Na2Ni2Ge2O7 (Ama2)

The starting structure is that of Na2Zn2Si2O7 (Ama2), with Zn replaced by Ni, and Si replaced by Ge.

VASP relaxed the atoms and the lattice in PBE+U, with PBE PAW potentials (O, Na_pv, Ni_pv, Ge_d), a 520 eV cutoff, Gaussian smearing of 0.05 eV, U = 6.2 eV on Ni d and 2×5×5 k-points along the computed cell's own vectors. r2SCAN was run once at that geometry, with no U, from the same starting spins. The spins are collinear and spin–orbit coupling is left out, so no moment has an orbital part. An atom's moment is the part within a sphere round it, so the atoms' moments needn't add up to the cell's. In a test, such moments on V to Ni lay typically 0.2 to 0.4 μB from measured ordered moments. In a test, a search of spin orders like the one below ended with antiparallel spins for three in four known antiferromagnets, and with parallel ones for seven in eight ferromagnets.

Computing times, on virtual CPUs of a shared server
Method | k-points | Work | Runs | Total CPU time
PBE+U (VASP) | 2×5×5 | 1 cell of 26 atoms, relaxed | 4 | 11 h
r2SCAN (VASP) | 2×5×5 | 1 cell of 26 atoms, fixed geometry | 1 | 2.9 h
A total includes any relaxation, mostly from another method's geometry, and further runs for band edges, spin states, other properties or references, whose cells and meshes can differ.

The PBE+U formation energy is against the pure elements, each relaxed by the same method but with no U on Ni. It includes the fitted corrections of Wang et al. (2021) that the Materials Project uses: −0.687 eV for each O and −2.541 eV for each Ni. In a test on known compounds, such values lay typically 0.05 eV per atom from measured enthalpies, and over 0.18 in one case of ten. It doesn't show whether the crystal is stable against other compounds.

Property | Method and value
Net spin moment of the 26-atom cell | PBE+U gives 8.00 μB, r2SCAN gives 8.00 μB
Formation energy | PBE+U gives −1.828 eV/atom
Volume | PBE+U gives 13.69 Å³ per atom

In PBE+U the state given has parallel spins, and a gap at the computed k-points. Its spins started with sizes of 3 μB on Ni. The crystal was first relaxed from a start with parallel spins, and two other patterns of signs were then tried at that geometry. The first state is the one given. The nearest other had antiparallel spins that cancel, and lay within 1 meV per atom of Ni of it, above or below. So small a difference leaves the true order open. The relaxation kept the symmetry of the atoms and their starting spins. Any distortions of under 0.02 Å were then averaged out.

The crystal is orthorhombic, Ama2 (No. 40), with a = 14.142 Å, b = 9.514 Å, c = 5.290 Å. These and the sites are of the conventional cell, and the computed one has 26 atoms.

Element | Site | Position | Spin moment in PBE+U (μB) | Spin moment in r2SCAN (μB)
O | 8c | 0.6331, 0.0465, 0.3015 | 0.02 | 0.04
O | 8c | 0.0524, 0.2282, 0.3043 | 0.05 | 0.10
O | 8c | 0.1254, 0.1099, 0.7819 | 0.03 | 0.06
O | 4b | 1/4, 0.2026, 0.3654 | 0.01 | 0.02
Na | 4b | 1/4, 0.4637, 0.4805 | 0.00 | 0.00
Na | 4a | 0, 0, 0.0039 | 0.00 | 0.00
Ni | 8c | 0.5799, 0.2152, 0.4479 | 1.80 | 1.68
Ge | 8c | 0.1389, 0.1183, 0.4526 | 0.01 | 0.01